Relaxed structures: In4Ga3P5Sb2

In In4Ga3P5Sb2, every Sb atom was replaced by As or Bi. Each began in the structure of In4Ga3P5Sb2, and the atoms and the lattice relaxed within its symmetry.

In4Ga3P5Sb2 (R3m), unstable to distortion according to a learned potential, relaxed in PBEsol (VASP):
{"group": "R3m", "cell": {"a": 3.777, "c": 70.049}, "sites": [["Ga", "3a", 0, 0, 0.2873], ["Ga", "3a", 0, 0, 0.4296], ["Ga", "3a", 0, 0, 0.9934], ["In", "3a", 0, 0, 0.1384], ["In", "3a", 0, 0, 0.5791], ["In", "3a", 0, 0, 0.7204], ["In", "3a", 0, 0, 0.8501], ["P", "3a", 0, 0, 0.0754], ["P", "3a", 0, 0, 0.4959], ["P", "3a", 0, 0, 0.6431], ["P", "3a", 0, 0, 0.7819], ["P", "3a", 0, 0, 0.9349], ["Sb", "3a", 0, 0, 0.2146], ["Sb", "3a", 0, 0, 0.3557]]}

In4Ga3P5As2 (R3m), unstable to distortion according to a learned potential, relaxed in r2SCAN (VASP):
{"group": "R3m", "cell": {"a": 3.797, "c": 66.078}, "sites": [["As", "3a", 0, 0, 0.2157], ["As", "3a", 0, 0, 0.3545], ["Ga", "3a", 0, 0, 0.2872], ["Ga", "3a", 0, 0, 0.4281], ["Ga", "3a", 0, 0, 0.9973], ["In", "3a", 0, 0, 0.1403], ["In", "3a", 0, 0, 0.5753], ["In", "3a", 0, 0, 0.7155], ["In", "3a", 0, 0, 0.8553], ["P", "3a", 0, 0, 0.0727], ["P", "3a", 0, 0, 0.4984], ["P", "3a", 0, 0, 0.6441], ["P", "3a", 0, 0, 0.7818], ["P", "3a", 0, 0, 0.9339]]}

In4Ga3P5As2 (R3m), unstable to distortion according to a learned potential, relaxed in PBEsol (VASP):
{"group": "R3m", "cell": {"a": 3.77, "c": 65.796}, "sites": [["As", "3a", 0, 0, 0.6457], ["As", "3a", 0, 0, 0.7843], ["Ga", "3a", 0, 0, 0.0028], ["Ga", "3a", 0, 0, 0.5722], ["Ga", "3a", 0, 0, 0.7124], ["In", "3a", 0, 0, 0.1447], ["In", "3a", 0, 0, 0.2846], ["In", "3a", 0, 0, 0.4242], ["In", "3a", 0, 0, 0.8599], ["P", "3a", 0, 0, 0.0658], ["P", "3a", 0, 0, 0.2184], ["P", "3a", 0, 0, 0.3561], ["P", "3a", 0, 0, 0.5017], ["P", "3a", 0, 0, 0.9271]]}

In4Ga3P5Bi2 (R3m), unstable to distortion according to a learned potential, relaxed in PBEsol (VASP):
{"group": "R3m", "cell": {"a": 3.781, "c": 72.086}, "sites": [["Bi", "3a", 0, 0, 0.6438], ["Bi", "3a", 0, 0, 0.7858], ["Ga", "3a", 0, 0, 0.008], ["Ga", "3a", 0, 0, 0.5698], ["Ga", "3a", 0, 0, 0.7126], ["In", "3a", 0, 0, 0.1521], ["In", "3a", 0, 0, 0.2776], ["In", "3a", 0, 0, 0.4194], ["In", "3a", 0, 0, 0.8623], ["P", "3a", 0, 0, 0.0646], ["P", "3a", 0, 0, 0.218], ["P", "3a", 0, 0, 0.3571], ["P", "3a", 0, 0, 0.5053], ["P", "3a", 0, 0, 0.9235]]}

In4Ga3P5As2 (R3m), held on the lattice of In4Ga3P5Sb2, relaxed in r2SCAN (VASP):
{"group": "R3m", "cell": {"a": 3.811, "c": 70.339}, "sites": [["As", "3a", 0, 0, 0.2149], ["As", "3a", 0, 0, 0.3575], ["Ga", "3a", 0, 0, 0.2831], ["Ga", "3a", 0, 0, 0.4294], ["Ga", "3a", 0, 0, 0.9937], ["In", "3a", 0, 0, 0.1407], ["In", "3a", 0, 0, 0.5731], ["In", "3a", 0, 0, 0.7174], ["In", "3a", 0, 0, 0.8544], ["P", "3a", 0, 0, 0.0749], ["P", "3a", 0, 0, 0.4987], ["P", "3a", 0, 0, 0.6457], ["P", "3a", 0, 0, 0.7832], ["P", "3a", 0, 0, 0.9332]]}

In4Ga3P5As2 (R3m), held on the lattice of In4Ga3P5Sb2, relaxed in PBEsol (VASP):
{"group": "R3m", "cell": {"a": 3.777, "c": 70.057}, "sites": [["As", "3a", 0, 0, 0.2155], ["As", "3a", 0, 0, 0.3548], ["Ga", "3a", 0, 0, 0.2867], ["Ga", "3a", 0, 0, 0.4283], ["Ga", "3a", 0, 0, 0.9959], ["In", "3a", 0, 0, 0.1401], ["In", "3a", 0, 0, 0.576], ["In", "3a", 0, 0, 0.716], ["In", "3a", 0, 0, 0.8546], ["P", "3a", 0, 0, 0.0735], ["P", "3a", 0, 0, 0.4983], ["P", "3a", 0, 0, 0.6442], ["P", "3a", 0, 0, 0.782], ["P", "3a", 0, 0, 0.934]]}
